Relaxed structures from a DFT study of interstitial C in LiTaO3 (R3c)

They can include metastable forms and reference structures, such as a clean host or a free molecule. Learned potentials proposed many of the starting structures, and made any amorphous part.

A periodic cell (CLi16O48Ta16, charge +2), relaxed in r2SCAN:
81
Lattice="5.1374 -8.8982 0 -5.1374 -8.8982 0 -5.1374 -2.9661 -9.201" pbc="T T T"
Ta -5.227 -14.911 -8.475
Ta -7.71 -10.382 -8.524
Ta -2.591 -10.27 -8.478
Ta -5.035 -5.972 -8.477
O -1.747 -14.868 -7.731
O -4.305 -13.301 -7.716
O -1.657 -11.868 -7.713
O -4.228 -19.526 -7.572
O -6.661 -11.692 -7.571
O -7.086 -8.814 -7.578
O -4.199 -16.163 -7.473
O -4.191 -10.531 -7.476
O -4.452 -4.449 -7.484
O -6.821 -15.014 -7.446
O -1.887 -8.838 -7.448
O -4.143 -7.293 -7.446
Li -7.7 -13.296 -6.873
Li -5.183 -8.919 -6.864
Li 0.037 -8.933 -6.861
Li -2.568 -13.353 -6.588
Ta -2.59 -16.285 -6.231
Ta -5.091 -11.874 -6.238
Ta -0.029 -11.907 -6.237
Ta -2.569 -7.418 -6.119
O -3.568 -17.61 -5.294
O -3.198 -14.759 -5.252
O -5.751 -10.355 -5.293
O -0.606 -10.35 -5.253
O -3.523 -3.192 -5.289
O -1.028 -13.196 -5.249
O -6.145 -13.148 -5.245
O -3.473 -12.092 -5.246
O -3.578 -8.741 -5.156
O -6.09 -7.643 -5.246
O -0.921 -7.629 -5.153
O -3.212 -5.888 -5.15
Li -7.701 -10.387 -5.058
Li -0.031 -14.856 -4.58
Li -5.14 -14.797 -4.582
Li -2.533 -10.401 -4.584
Ta -5.151 -8.953 -3.912
Ta 0.045 -8.891 -3.908
Ta -2.609 -4.415 -3.914
Ta -2.572 -13.35 -3.845
O -1.761 -18.223 -3.018
O 1.244 -10.213 -3.011
O -2.054 -2.718 -3.012
O -1.598 -14.698 -2.916
O 0.906 -13.555 -2.928
O -4.226 -13.513 -2.921
O -1.883 -11.829 -2.922
O -4.128 -10.233 -2.927
O -1.556 -9.167 -2.913
O -4.587 -7.418 -2.915
O 0.653 -7.356 -2.938
O -1.561 -5.667 -2.913
C 2.569 -10.383 -2.504
Li -2.571 -7.42 -2.299
Li 0.125 -11.82 -2.234
Li 2.55 -7.549 -2.237
Li -0.111 -2.886 -2.237
Ta -0.028 -14.849 -1.606
Ta -2.547 -10.406 -1.601
Ta 0 -5.908 -1.606
O -3.17 -8.854 -0.661
O -1.017 -7.22 -0.658
O -3.517 -6.168 -0.653
O -1.036 -16.152 -0.625
O -0.692 -13.331 -0.589
O 1.506 -11.89 -0.594
O -3.522 -11.736 -0.588
O -0.919 -10.618 -0.612
O 1.785 -8.715 -0.59
O 1.645 -6.084 -0.588
O -0.622 -4.377 -0.63
O -0.73 -1.638 -0.594
Ta 2.569 -10.384 -0.221
Li -2.57 -13.349 -0.042
Li -0.105 -8.866 -0.036
Li -5.055 -8.828 -0.04
Li -2.544 -4.552 -0.041

A periodic cell (CLi16O48Ta16, charge +4), relaxed in r2SCAN:
81
Lattice="5.1374 -8.8982 0 -5.1374 -8.8982 0 -5.1374 -2.9661 -9.201" pbc="T T T"
Li -5.078 -11.919 -9.146
Ta -5.168 -6.025 -8.552
Ta -5.16 -14.815 -8.463
Ta -2.57 -10.363 -8.459
Ta -7.599 -10.344 -8.537
O -4.107 -7.264 -7.552
O -4.351 -4.459 -7.566
O -4.186 -19.322 -7.504
O -4.077 -16.127 -7.546
O -6.749 -15.06 -7.456
O -4.526 -13.269 -7.529
O -6.728 -11.676 -7.492
O -1.496 -11.694 -7.465
O -4.184 -10.6 -7.464
O -1.903 -8.858 -7.503
O -6.994 -8.846 -7.509
O -1.578 -14.987 -7.416
Li -2.606 -13.311 -7.243
Li -5.158 -17.626 -6.973
Li -7.564 -13.413 -6.803
Li -5.068 -8.918 -6.848
Ta 0.272 -11.886 -6.582
Ta -2.554 -16.413 -6.235
Ta -5.148 -11.854 -6.158
Ta -2.612 -7.435 -6.191
O -3.491 -3.186 -5.26
O -3.623 -17.679 -5.234
O -3.357 -14.874 -5.209
O -6.149 -13.189 -5.22
O -5.79 -10.332 -5.188
O -3.663 -8.709 -5.243
O -0.954 -7.794 -5.207
O -6.119 -7.586 -5.157
O -3.177 -5.901 -5.195
O -3.503 -12.113 -5.139
O -0.944 -12.88 -4.993
O -0.711 -10.688 -4.916
Li -0.246 -6.018 -4.764
Li 2.55 -10.414 -4.566
Li -2.89 -10.271 -4.574
Li -5.049 -6.012 -4.458
C -1.076 -11.762 -4.322
Ta -2.851 -13.617 -3.939
Ta -5.199 -8.873 -3.874
Ta -2.571 -4.426 -3.87
Ta 0.058 -8.803 -3.788
O -1.676 -11.822 -3.189
O -1.645 -17.985 -2.852
O -1.614 -14.624 -2.929
O 0.919 -13.539 -2.912
O -4.072 -10.186 -2.943
O 1.001 -10.212 -2.886
O -1.616 -9.098 -2.874
O -4.529 -7.344 -2.915
O 0.709 -7.319 -2.884
O -1.54 -5.769 -2.923
O -1.924 -2.902 -2.919
O -4.281 -13.48 -2.8
Li -2.606 -7.358 -2.46
Li -5.142 -11.749 -2.321
Li 2.621 -7.416 -2.167
Li 0.16 -11.875 -2.04
Ta 0 -14.799 -1.569
Ta 2.554 -10.386 -1.571
Ta -2.602 -10.268 -1.523
Ta -0.033 -5.934 -1.544
O -3.571 -11.711 -0.697
O -1.036 -16.113 -0.635
O -0.643 -13.27 -0.621
O 1.553 -11.694 -0.603
O -0.947 -10.608 -0.631
O 1.963 -8.869 -0.554
O -0.989 -7.322 -0.623
O -3.486 -6.143 -0.614
O 1.599 -6.149 -0.569
O -0.917 -1.72 -0.603
Li -5.229 -8.878 -0.46
O -3.277 -8.847 -0.548
O -0.726 -4.45 -0.55
Li -2.567 -13.339 -0.005
Li 2.461 -13.33 -0.039

A periodic cell (CLi16O48Ta16), relaxed in r2SCAN:
81
Lattice="5.1374 -8.8982 0 -5.1374 -8.8982 0 -5.1374 -2.9661 -9.201" pbc="T T T"
Li -2.55 -16.257 -9.133
Li -5.148 -11.86 -9.136
Li -2.579 -7.407 -9.137
Ta -5.163 -14.828 -8.467
Ta -2.578 -10.368 -8.466
Ta -7.684 -10.323 -8.468
Ta -5.122 -5.902 -8.498
O -4.38 -4.275 -7.754
O -4.231 -19.323 -7.553
O -4.127 -16.093 -7.467
O -6.798 -15.029 -7.508
O -1.651 -14.979 -7.541
O -4.534 -13.265 -7.508
O -6.741 -11.658 -7.484
O -1.581 -11.712 -7.511
O -4.211 -10.575 -7.479
O -7.044 -8.796 -7.509
O -1.938 -8.831 -7.512
O -4.143 -7.202 -7.48
Li -2.656 -13.342 -7.057
Li -7.668 -13.351 -6.903
Li -5.14 -8.864 -6.861
Li -0.014 -8.828 -6.836
Ta 0.141 -11.812 -6.331
Ta -2.575 -7.416 -6.157
Ta -2.533 -16.25 -6.149
Ta -5.152 -11.862 -6.142
O -0.411 -13.692 -5.624
O -0.541 -10.169 -5.294
O -3.512 -17.542 -5.157
O -3.151 -14.713 -5.17
O -6.172 -13.185 -5.203
O -5.811 -10.316 -5.194
O -3.557 -8.741 -5.185
O -6.028 -7.624 -5.207
O -0.919 -7.552 -5.206
O -3.184 -5.882 -5.192
O -3.471 -3.124 -5.216
O -3.571 -12.053 -5.12
C -1.156 -12.842 -5.049
Li -2.424 -10.468 -4.701
Li -0.024 -5.92 -4.566
Li 2.553 -10.346 -4.547
Li -4.983 -6.165 -4.433
Ta -5.151 -8.936 -3.866
Ta -0.02 -8.895 -3.919
Ta -2.589 -4.446 -3.856
Ta -2.723 -13.363 -3.673
O -1.659 -17.987 -2.899
O -4.46 -13.481 -2.894
O 0.859 -13.544 -2.942
O -4.17 -10.214 -2.855
O 0.987 -10.194 -2.909
O -1.653 -9.114 -2.916
O -4.525 -7.359 -2.906
O 0.615 -7.305 -2.919
O -1.661 -5.776 -2.853
O -1.965 -2.905 -2.904
O -1.638 -14.664 -2.839
O -1.946 -11.833 -2.825
Li -0.017 -11.849 -2.255
Li -2.599 -7.44 -2.273
Li 2.52 -7.431 -2.257
Li -0.084 -2.912 -2.21
Ta 2.527 -10.366 -1.581
Ta -2.573 -10.342 -1.559
Ta -0.041 -5.94 -1.562
Ta 0.005 -14.826 -1.548
O -1.001 -16.143 -0.595
O -0.649 -13.289 -0.589
O -3.571 -11.711 -0.629
O 1.541 -11.684 -0.599
O -0.939 -10.558 -0.58
O -3.208 -8.789 -0.64
O 1.909 -8.83 -0.601
O -1.013 -7.271 -0.59
O -3.482 -6.08 -0.616
O 1.62 -6.122 -0.598
O -0.652 -4.398 -0.565
O -0.946 -1.694 -0.649
Li -5.125 -8.927 -0.101

A periodic cell (CLi16O48Ta16, charge -2), relaxed in r2SCAN:
81
Lattice="5.1374 -8.8982 0 -5.1374 -8.8982 0 -5.1374 -2.9661 -9.201" pbc="T T T"
Li -7.653 -7.401 -9.18
Li -2.565 -7.456 -9.08
Li -5.106 -3.045 -9.122
Ta -5.147 -14.856 -8.471
Ta -2.535 -10.452 -8.486
Ta -7.636 -10.378 -8.509
Ta -5.098 -5.99 -8.485
O -4.137 -19.548 -7.602
O -1.543 -11.788 -7.586
O -1.852 -8.855 -7.585
O -4.453 -4.464 -7.573
O -4.12 -16.203 -7.549
O -6.761 -15.101 -7.493
O -1.627 -15.076 -7.545
O -4.478 -13.328 -7.525
O -6.669 -11.74 -7.539
O -4.164 -10.581 -7.477
O -7.008 -8.871 -7.491
O -4.051 -7.264 -7.532
Li -5.003 -17.923 -7.037
Li -2.524 -13.378 -6.881
Li -5.073 -8.87 -6.891
Li -2.59 -4.576 -6.859
Ta -2.597 -16.321 -6.177
Ta -5.164 -11.879 -6.197
Ta 0.078 -11.846 -6.198
Ta -2.431 -7.597 -6.116
C -0.702 -10.329 -5.363
O -3.212 -14.757 -5.255
O -3.848 -8.61 -5.292
O -3.521 -17.616 -5.187
O -0.974 -13.277 -5.221
O -6.108 -13.201 -5.207
O -3.514 -12.133 -5.24
O -5.784 -10.368 -5.184
O -0.757 -7.353 -5.18
O -3.132 -5.949 -5.21
O -3.413 -3.196 -5.204
O -1.741 -9.496 -5.11
O -6.144 -7.553 -5.125
Li -5.059 -5.955 -4.688
Li -5.036 -14.709 -4.529
Li -3.062 -10.518 -4.474
Li 2.491 -10.393 -4.5
Ta -2.474 -13.358 -3.934
Ta -0.107 -8.874 -3.932
Ta -5.205 -8.843 -3.873
Ta -2.562 -4.504 -3.909
O -1.932 -11.792 -2.953
O -1.678 -17.986 -2.89
O -1.561 -14.679 -2.881
O -4.175 -13.563 -2.941
O 0.93 -13.566 -2.922
O -4.126 -10.174 -2.93
O 1.011 -10.193 -2.908
O -4.467 -7.37 -2.896
O 0.727 -7.362 -2.9
O -1.546 -5.774 -2.888
O -1.917 -2.94 -2.917
O -1.551 -9.011 -2.658
Li 0.01 -11.827 -2.386
Li 2.562 -7.43 -2.258
Li -2.548 -7.385 -2.193
Li -0.002 -2.986 -2.235
Ta 0.01 -14.835 -1.577
Ta -2.556 -10.368 -1.581
Ta 2.55 -10.427 -1.607
Ta 0.089 -5.96 -1.634
O -3.565 -11.719 -0.652
O -0.958 -16.178 -0.614
O -0.643 -13.327 -0.612
O 1.558 -11.732 -0.621
O -0.931 -10.634 -0.578
O -3.212 -8.858 -0.612
O 1.933 -8.867 -0.603
O -0.953 -7.257 -0.608
O 1.692 -6.157 -0.603
O -3.455 -6.129 -0.618
O -0.601 -4.434 -0.64
O -0.931 -1.727 -0.641
Li 0.007 -8.935 -0.082

A periodic cell (CLi16O48Ta16, charge -1, atomic moments summing to 0.7 μB), relaxed in r2SCAN:
81
Lattice="5.1374 -8.8982 0 -5.1374 -8.8982 0 -5.1374 -2.9661 -9.201" pbc="T T T"
Li -2.589 -7.4 -9.157
Li -2.538 -16.264 -9.135
Li -5.162 -11.828 -9.133
Ta -5.151 -14.818 -8.472
Ta -2.574 -10.382 -8.464
Ta -7.709 -10.316 -8.471
Ta -5.143 -5.882 -8.474
O -4.347 -4.261 -7.794
O -1.695 -14.996 -7.581
O -4.223 -19.342 -7.531
O -4.152 -16.109 -7.474
O -6.796 -15.029 -7.514
O -4.518 -13.269 -7.498
O -6.732 -11.651 -7.5
O -1.567 -11.712 -7.527
O -4.216 -10.571 -7.486
O -7.05 -8.79 -7.517
O -1.935 -8.836 -7.512
O -4.151 -7.195 -7.474
Li -7.668 -13.333 -6.908
Li -2.619 -13.326 -6.878
Li -5.153 -8.865 -6.865
Li -0.015 -8.869 -6.824
Ta 0.11 -11.889 -6.281
Ta -2.55 -16.25 -6.156
Ta -2.571 -7.418 -6.166
Ta -5.157 -11.855 -6.148
O -0.351 -13.779 -5.738
O -0.565 -10.211 -5.265
O -3.527 -17.558 -5.171
O -3.176 -14.722 -5.189
O -6.149 -13.191 -5.205
O -5.825 -10.303 -5.204
O -3.568 -8.734 -5.189
O -6.048 -7.619 -5.205
O -0.914 -7.571 -5.211
O -3.146 -5.898 -5.178
O -3.423 -3.138 -5.23
O -3.592 -12.01 -5.114
C -1.08 -12.928 -5.005
Li -2.455 -10.443 -4.646
Li 2.543 -10.349 -4.573
Li -4.985 -6.131 -4.454
Li 0.002 -5.92 -4.534
Ta -5.163 -8.926 -3.868
Ta -0.034 -8.912 -3.918
Ta -2.583 -4.44 -3.866
Ta -2.645 -13.32 -3.729
O -1.676 -17.98 -2.902
O -4.416 -13.524 -2.908
O 0.878 -13.55 -2.941
O -4.189 -10.194 -2.851
O 0.982 -10.211 -2.91
O -1.665 -9.096 -2.911
O -4.534 -7.348 -2.915
O 0.613 -7.335 -2.911
O -1.649 -5.769 -2.857
O -1.946 -2.906 -2.897
O -1.648 -14.663 -2.807
O -1.986 -11.769 -2.828
Li -0.045 -11.868 -2.348
Li -2.595 -7.418 -2.252
Li 2.512 -7.418 -2.249
Li -0.052 -2.951 -2.208
Ta -0.013 -14.816 -1.559
Ta 2.529 -10.372 -1.581
Ta -0.021 -5.926 -1.576
Ta -2.59 -10.331 -1.541
O -3.228 -8.759 -0.652
O -0.999 -16.142 -0.589
O -0.656 -13.271 -0.604
O -3.583 -11.706 -0.629
O 1.541 -11.685 -0.602
O -0.954 -10.536 -0.563
O 1.905 -8.833 -0.605
O -1.02 -7.249 -0.598
O -3.496 -6.068 -0.613
O 1.629 -6.13 -0.595
O -0.63 -4.384 -0.574
O -0.952 -1.683 -0.64
Li -5.127 -8.908 -0.033

A periodic cell (CLi16O48Ta16, charge +1, atomic moments summing to 0.7 μB), relaxed in r2SCAN:
81
Lattice="5.1374 -8.8982 0 -5.1374 -8.8982 0 -5.1374 -2.9661 -9.201" pbc="T T T"
Li -2.574 -16.253 -9.134
Li -5.123 -11.888 -9.133
Li -2.577 -7.399 -9.132
Ta -5.17 -14.824 -8.471
Ta -2.58 -10.372 -8.458
Ta -7.635 -10.309 -8.507
Ta -5.132 -5.892 -8.495
O -4.419 -4.233 -7.739
O -4.218 -19.26 -7.548
O -4.124 -16.078 -7.468
O -6.8 -15.029 -7.507
O -1.651 -14.973 -7.529
O -4.548 -13.251 -7.521
O -1.579 -11.706 -7.458
O -6.75 -11.646 -7.471
O -4.213 -10.57 -7.476
O -7.042 -8.79 -7.516
O -1.934 -8.831 -7.512
O -4.147 -7.184 -7.474
Li -2.672 -13.339 -7.097
Li -7.677 -13.355 -6.894
Li -5.138 -8.856 -6.836
Li -0.023 -8.76 -6.821
Ta 0.185 -11.677 -6.405
Ta -2.58 -7.425 -6.166
Ta -2.541 -16.256 -6.147
Ta -5.15 -11.86 -6.149
O -0.348 -13.819 -5.64
O -0.572 -10.258 -5.268
O -3.49 -3.145 -5.251
O -3.543 -17.559 -5.177
O -3.151 -14.705 -5.166
O -6.153 -13.176 -5.19
O -5.809 -10.322 -5.194
O -3.576 -8.731 -5.185
O -6.044 -7.623 -5.193
O -0.913 -7.599 -5.223
O -3.148 -5.89 -5.181
O -3.53 -12.058 -5.144
C -1.048 -13.038 -5.047
Li -2.493 -10.406 -4.646
Li -0.042 -5.949 -4.593
Li 2.552 -10.353 -4.539
Li -4.902 -6.237 -4.393
Ta -5.172 -8.946 -3.858
Ta -0.016 -8.879 -3.887
Ta -2.579 -4.45 -3.852
Ta -2.765 -13.323 -3.693
O 0.865 -13.556 -2.952
O -1.679 -17.987 -2.898
O -4.433 -13.475 -2.857
O -1.953 -11.805 -2.87
O -4.173 -10.215 -2.858
O 0.976 -10.2 -2.906
O -1.662 -9.1 -2.924
O -4.542 -7.372 -2.891
O 0.613 -7.31 -2.915
O -1.969 -2.895 -2.917
O -1.657 -14.613 -2.832
O -1.638 -5.765 -2.846
Li -0.029 -11.855 -2.26
Li -2.622 -7.429 -2.3
Li 2.536 -7.417 -2.259
Li -0.099 -2.894 -2.202
Ta 2.517 -10.372 -1.577
Ta -2.577 -10.344 -1.556
Ta -0.012 -14.818 -1.549
Ta -0.033 -5.931 -1.542
O -0.95 -1.701 -0.654
O -1.007 -16.144 -0.592
O -0.652 -13.282 -0.59
O -3.573 -11.701 -0.619
O 1.539 -11.686 -0.599
O -0.938 -10.558 -0.593
O -3.204 -8.788 -0.627
O 1.918 -8.836 -0.584
O -0.991 -7.286 -0.586
O -3.483 -6.087 -0.625
O 1.617 -6.126 -0.584
O -0.653 -4.399 -0.553
Li -5.132 -8.932 -0.182

A periodic cell (CLi16O48Ta16, charge +3, atomic moments summing to 0.7 μB), relaxed in r2SCAN:
81
Lattice="5.1374 -8.8982 0 -5.1374 -8.8982 0 -5.1374 -2.9661 -9.201" pbc="T T T"
Li -7.701 -16.313 -9.2
Li -5.096 -11.906 -9.164
Ta -5.169 -14.817 -8.476
Ta -7.636 -10.357 -8.527
Ta -2.58 -10.365 -8.465
Ta -5.156 -6.016 -8.549
O -4.213 -19.354 -7.469
O -4.095 -16.119 -7.538
O -6.771 -15.056 -7.48
O -1.599 -15.006 -7.454
O -4.532 -13.271 -7.542
O -6.742 -11.689 -7.501
O -1.536 -11.7 -7.47
O -4.205 -10.593 -7.484
O -1.903 -8.859 -7.513
O -7.026 -8.849 -7.507
O -4.117 -7.273 -7.547
O -4.424 -4.459 -7.501
Li -2.61 -13.333 -7.331
Li -5.152 -17.634 -6.974
Li -5.092 -8.921 -6.861
Li -7.606 -13.405 -6.82
Ta 0.196 -11.885 -6.501
Ta -2.555 -16.384 -6.227
Ta -5.154 -11.856 -6.173
Ta -2.611 -7.434 -6.192
O -3.484 -3.183 -5.251
O -3.618 -17.662 -5.237
O -3.296 -14.836 -5.21
O -6.153 -13.203 -5.235
O -3.533 -12.102 -5.167
O -5.803 -10.331 -5.203
O -3.635 -8.733 -5.244
O -0.946 -7.761 -5.224
O -6.1 -7.589 -5.175
O -3.191 -5.905 -5.202
O -0.93 -12.882 -4.927
O -0.746 -10.646 -4.896
Li -0.185 -6.001 -4.723
Li 2.548 -10.403 -4.593
Li -2.802 -10.337 -4.624
Li -5.077 -5.964 -4.469
C -0.839 -11.758 -4.107
Ta -2.791 -13.547 -3.949
Ta -5.177 -8.883 -3.887
Ta -2.564 -4.429 -3.881
Ta 0.035 -8.824 -3.819
O -1.804 -11.793 -3.131
O -1.628 -17.985 -2.854
O -1.605 -14.63 -2.92
O 0.951 -13.579 -2.896
O -4.09 -10.193 -2.94
O 1.022 -10.18 -2.883
O -1.615 -9.068 -2.858
O -4.521 -7.358 -2.913
O 0.692 -7.326 -2.895
O -1.528 -5.773 -2.933
O -1.923 -2.907 -2.919
O -4.254 -13.479 -2.816
Li -2.604 -7.358 -2.427
Li -5.142 -11.771 -2.322
Li 2.611 -7.414 -2.197
Li 0.164 -11.89 -2.1
Ta -0.011 -14.812 -1.574
Ta 2.558 -10.383 -1.579
Ta -2.584 -10.3 -1.559
Ta -0.029 -5.936 -1.557
O -3.568 -11.707 -0.673
O -1.037 -16.133 -0.632
O -0.646 -13.279 -0.625
O 1.557 -11.695 -0.607
O -0.939 -10.602 -0.633
O -3.259 -8.862 -0.565
O 1.953 -8.874 -0.557
O -1.002 -7.294 -0.607
O -3.506 -6.152 -0.6
O 1.607 -6.148 -0.583
O -0.713 -4.437 -0.567
O -0.916 -1.712 -0.6
Li -5.207 -8.885 -0.449
Li 2.476 -13.336 -0.023

A periodic cell (CLi16O48Ta16, charge +4), relaxed in r2SCAN:
81
Lattice="5.1374 -8.8982 0 -5.1374 -8.8982 0 -5.1374 -2.9661 -9.201" pbc="T T T"
Li -5.083 -11.985 -9.17
Li -2.811 -16.367 -9.076
Li -2.459 -7.558 -9.005
Ta -5.179 -14.825 -8.505
Ta -7.742 -10.38 -8.464
Ta -2.567 -10.416 -8.483
Ta -5.207 -5.807 -8.279
O -7.072 -8.809 -7.58
O -4.239 -19.426 -7.475
O -4.122 -16.106 -7.491
O -6.79 -15.042 -7.509
O -4.522 -13.277 -7.548
O -6.758 -11.698 -7.462
O -1.556 -11.71 -7.468
O -4.212 -10.577 -7.483
O -1.95 -8.848 -7.535
O -4.145 -7.199 -7.531
O -4.391 -4.361 -7.465
O -1.679 -14.983 -7.438
Li -5.185 -17.704 -7.036
Li -2.65 -13.29 -7
Li -5.129 -8.86 -6.898
Li -2.523 -4.476 -6.797
Ta -5.169 -11.854 -6.266
Ta 0.061 -11.781 -6.206
Ta -2.563 -7.44 -6.167
Ta -2.598 -16.315 -6.14
O -3.547 -17.707 -5.223
O -0.916 -13.228 -5.224
O -0.703 -10.369 -5.154
O -3.592 -8.729 -5.231
O -0.894 -7.66 -5.246
O -6.064 -7.633 -5.229
O -3.142 -5.887 -5.177
O -3.502 -3.165 -5.166
O -3.224 -14.809 -5.12
O -6.108 -13.147 -5.148
O -3.554 -12.136 -5.143
O -5.75 -10.392 -5.132
Li -5.169 -14.842 -5.004
Li -2.675 -10.399 -4.775
Li -5.033 -5.993 -4.563
Li -2.512 -1.524 -4.537
Ta -2.342 -13.297 -4.015
Ta 0.067 -8.985 -3.979
Ta -5.159 -8.858 -3.887
Ta -2.577 -4.447 -3.854
Li -5.201 -11.701 -3.568
O -1.879 -11.772 -2.961
O -4.093 -10.199 -2.952
O 0.758 -7.402 -2.967
O -1.613 -18.016 -2.869
O -1.597 -14.641 -2.876
O 0.942 -13.561 -2.881
O 1.01 -10.207 -2.889
O -1.602 -8.948 -2.888
O -4.513 -7.327 -2.94
O -1.898 -2.903 -2.923
O -1.495 -5.73 -2.812
O -4.148 -13.258 -2.603
Li -2.475 -16.341 -2.258
Li -2.672 -7.29 -2.338
Li 0.041 -11.866 -2.239
Ta -2.458 -10.192 -1.77
Ta 0.003 -6.313 -1.673
Ta -0.027 -14.834 -1.577
Ta 2.618 -10.421 -1.55
C 0.786 -3.834 -1.442
O -3.62 -11.887 -0.829
O -0.261 -4.281 -0.793
O -1.013 -16.155 -0.604
O -0.633 -13.314 -0.584
O 1.568 -11.714 -0.609
O -0.973 -10.618 -0.635
O -3.234 -8.915 -0.583
O 1.948 -8.881 -0.592
O -0.987 -7.399 -0.577
O -3.48 -6.199 -0.634
O 1.609 -6.169 -0.618
O -0.906 -1.716 -0.507
Li -5.151 -8.886 -0.139

A periodic cell (CLi16O48Ta16, charge +3, atomic moments summing to 0.7 μB), relaxed in r2SCAN:
81
Lattice="5.1374 -8.8982 0 -5.1374 -8.8982 0 -5.1374 -2.9661 -9.201" pbc="T T T"
Li -10.212 -11.876 -9.148
Li -7.682 -7.435 -9.13
Ta -2.408 -10.33 -8.555
Ta -5.11 -14.877 -8.541
Ta -7.728 -10.38 -8.451
Ta -5.166 -5.856 -8.49
Li -5.223 -8.693 -8.093
O -4.417 -13.282 -7.558
O -4.084 -7.185 -7.573
O -4.213 -19.475 -7.477
O -4.148 -16.11 -7.48
O -1.625 -15.028 -7.473
O -6.76 -14.912 -7.465
O -1.578 -11.683 -7.484
O -7.091 -8.811 -7.531
O -1.893 -8.804 -7.54
O -4.501 -4.348 -7.521
O -6.649 -11.658 -7.448
O -4.119 -10.382 -7.224
Li -2.648 -4.339 -6.908
Li -2.498 -13.359 -6.847
Li 0.036 -8.886 -6.826
Ta -2.513 -7.258 -6.303
Ta -5.116 -12.137 -6.238
Ta -0.026 -11.853 -6.16
C -4.552 -9.545 -6.224
Ta -2.535 -16.321 -6.144
O -5.47 -10.197 -5.416
O -3.653 -8.883 -5.441
O -3.592 -17.621 -5.207
O -3.213 -14.782 -5.193
O -6.136 -13.246 -5.167
O -1.01 -13.177 -5.191
O -3.512 -12.099 -5.194
O -0.648 -10.328 -5.183
O -0.988 -7.63 -5.205
O -3.242 -5.911 -5.173
O -3.485 -3.19 -5.21
O -6.079 -7.595 -5.097
Li -0.017 -14.796 -4.658
Li 0.025 -6.002 -4.559
Li -2.534 -10.48 -4.487
Li 2.391 -10.385 -4.503
Ta -2.572 -13.366 -3.867
Ta -0.045 -8.881 -3.885
Ta -2.61 -4.424 -3.846
Ta -5.194 -8.791 -3.741
O -1.674 -17.97 -2.877
O -1.569 -14.67 -2.866
O -4.219 -13.531 -2.875
O 0.888 -13.497 -2.87
O -1.95 -11.796 -2.926
O -4.151 -10.165 -2.929
O 1.003 -10.174 -2.892
O -1.665 -9.081 -2.9
O -4.423 -7.331 -2.877
O 0.619 -7.337 -2.928
O -1.613 -5.747 -2.866
O -1.938 -2.874 -2.939
Li -2.628 -16.274 -2.356
Li -0.049 -11.779 -2.377
Li -5.131 -11.818 -2.294
Li -2.544 -7.412 -2.194
Ta 0.028 -14.758 -1.583
Ta -2.579 -10.378 -1.577
Ta -0.029 -5.913 -1.638
Ta 2.524 -10.367 -1.539
O -0.967 -16.162 -0.606
O -0.698 -13.306 -0.555
O -3.61 -11.672 -0.642
O 1.569 -11.736 -0.61
O -0.922 -10.601 -0.628
O -3.179 -8.832 -0.586
O -0.991 -7.206 -0.552
O -3.516 -6.122 -0.576
O -0.943 -1.664 -0.616
O 1.896 -8.849 -0.537
O 1.575 -6.166 -0.529
O -0.628 -4.441 -0.526
Li -0.055 -8.905 -0.235
Li 2.455 -4.43 -0.107

A periodic cell (CLi16O48Ta16), relaxed in r2SCAN:
81
Lattice="5.1374 -8.8982 0 -5.1374 -8.8982 0 -5.1374 -2.9661 -9.201" pbc="T T T"
Li -2.539 -16.262 -9.197
Li -2.58 -7.439 -9.161
Ta -5.182 -14.849 -8.528
Ta -7.802 -10.36 -8.53
Ta -5.125 -5.919 -8.512
Ta -2.641 -10.358 -8.379
O -4.413 -10.536 -7.668
O -4.339 -19.505 -7.594
O -1.639 -15.085 -7.578
O -4.591 -13.263 -7.606
O -1.797 -12.116 -7.644
O -1.883 -8.743 -7.597
O -4.156 -16.108 -7.506
O -6.809 -14.976 -7.541
O -6.829 -11.712 -7.503
O -7.128 -8.876 -7.507
O -4.133 -7.229 -7.523
O -4.515 -4.386 -7.543
Li -2.795 -13.641 -7.014
Li -5.168 -8.835 -6.903
Li -0.021 -8.883 -6.829
Li -2.69 -4.461 -6.845
C -2.218 -11.344 -6.476
Ta -5.286 -11.832 -6.34
Ta -2.552 -16.313 -6.193
Ta -0.123 -11.874 -6.206
Ta -2.538 -7.397 -6.202
O -3.255 -11.939 -5.679
O -3.215 -14.702 -5.305
O -5.75 -10.319 -5.253
O -6.025 -7.597 -5.255
O -0.926 -13.278 -5.161
O -6.078 -13.118 -5.196
O -3.542 -8.7 -5.223
O -0.897 -7.587 -5.225
O -3.167 -5.852 -5.243
O -3.538 -3.181 -5.199
O -3.482 -17.552 -5.134
O -0.358 -10.223 -5.132
Li -5.045 -5.962 -4.612
Li -0.005 -5.881 -4.553
Li 2.519 -10.393 -4.549
Li -2.425 -10.236 -4.536
Ta -2.513 -13.403 -3.904
Ta -5.143 -8.895 -3.906
Ta 0.028 -8.853 -3.852
Ta -2.616 -4.394 -3.891
O -4.199 -13.489 -2.995
O -1.949 -11.774 -3.038
O -4.138 -10.216 -2.956
O -1.626 -17.978 -2.923
O -1.627 -14.687 -2.878
O 0.909 -13.559 -2.906
O -1.654 -9.064 -2.935
O -4.515 -7.345 -2.925
O 0.69 -7.28 -2.916
O -1.565 -5.726 -2.939
O -1.948 -2.869 -2.94
O 1.004 -10.154 -2.833
Li 0.001 -11.837 -2.332
Li -2.552 -7.375 -2.343
Li -0.035 -2.963 -2.307
Li 2.531 -7.45 -2.162
Ta -0.032 -14.859 -1.567
Ta -2.577 -10.385 -1.626
Ta 2.572 -10.349 -1.556
Ta -0.009 -5.912 -1.6
O -0.672 -13.278 -0.665
O -0.926 -10.585 -0.692
O -3.224 -8.841 -0.66
O -0.645 -4.348 -0.675
O -0.884 -1.665 -0.653
O -1.009 -16.144 -0.564
O -3.545 -11.701 -0.64
O 1.586 -11.679 -0.591
O 1.942 -8.794 -0.649
O -1.061 -7.207 -0.637
O -3.522 -6.097 -0.602
O 1.59 -6.101 -0.562
Li -5.12 -8.912 -0.067
Li 0.021 -8.867 -0.118
